Computed properties of Cu5PdSn2 (I4/mmm)

This crystal was derived from Pd3Sn (Pm-3m) by replacing 83.3% of the Pd by Cu in an ordered pattern.

The geometry is from PBEsol (VASP, 500 eV cutoff) under symmetry constraints. Values from the machine-learned potential PET-OMAD-S follow a separate relaxation.

Computing times, on virtual CPUs of a shared Intel Xeon server
Method | k-points | One run
PBEsol (VASP) | 10×10×10 | 3.2 min on 2 CPUs
mBEEF (VASP) | 10×10×10 | 5.4 min on 8 CPUs
PET-OMAD-S | n/a | under 1 s on 1 CPU
One run is the wall time to compute the 8-atom cell from scratch, at fixed geometry with those k-points, plus any analysis of its bands, orbitals and charges, which differs between methods.

PBEsol: This metal's shear constants change too much with the k-mesh or smearing to give. The thermal expansion is from quasi-harmonic theory to first order, for the perfect crystal. Against 85 measured crystals, PBEsol's mean coefficient was typically 8% off in insulators and 12% in metals, mostly too low, and one time in ten a quarter off or more. The phonons were computed in supercells, with k-meshes of their own and a smearing of 0.3 eV. The learned potential's expansion is only a rough guide: typically 10% off PBEsol's, and at times a third or more. A metal's electrons add a small part, which the learned potential leaves out. The heat capacity is that of harmonic phonons and any free electrons at the static lattice, with the work of expansion. Against 97 measured crystals, PBEsol's heat capacity was typically 1.5% off, and one time in ten 5% or more.

The crystal is tetragonal (I4/mmm). Its primitive cell in extended XYZ format, in Å:
8
Lattice="3.8528 0 3.827 0 3.8528 3.827 -3.8528 0 3.827" pbc="T T T"
Cu 0 1.926 1.914
Cu 0 1.926 5.741
Cu 1.926 0 1.914
Cu -1.926 0 1.914
Cu 1.926 1.926 3.827
Pd -1.926 1.926 3.827
Sn 0 0 0
Sn 0 0 3.827

Property | Method and value
Formation energy (eV/atom) | PBEsol gives −0.090, PET-OMAD-S gives −0.088
Volume per atom (Å³) | PBEsol gives 14.20, PET-OMAD-S gives 14.20
Mean linear thermal expansion coefficient at 300 K (10⁻⁶/K) | PBEsol gives 17.8, PET-OMAD-S gives 14.5
Heat capacity at constant pressure at 300 K (J/(K·mol of atoms)) | PBEsol gives 25.3, PET-OMAD-S gives 24.7

It has no band gap in PBEsol.

At 0 K, PBEsol finds no imaginary vibration at the zone centre. Its PBEsol energy of mixing from Pd3Sn and Cu3Sn in the Pm-3m structure is −14 meV/atom.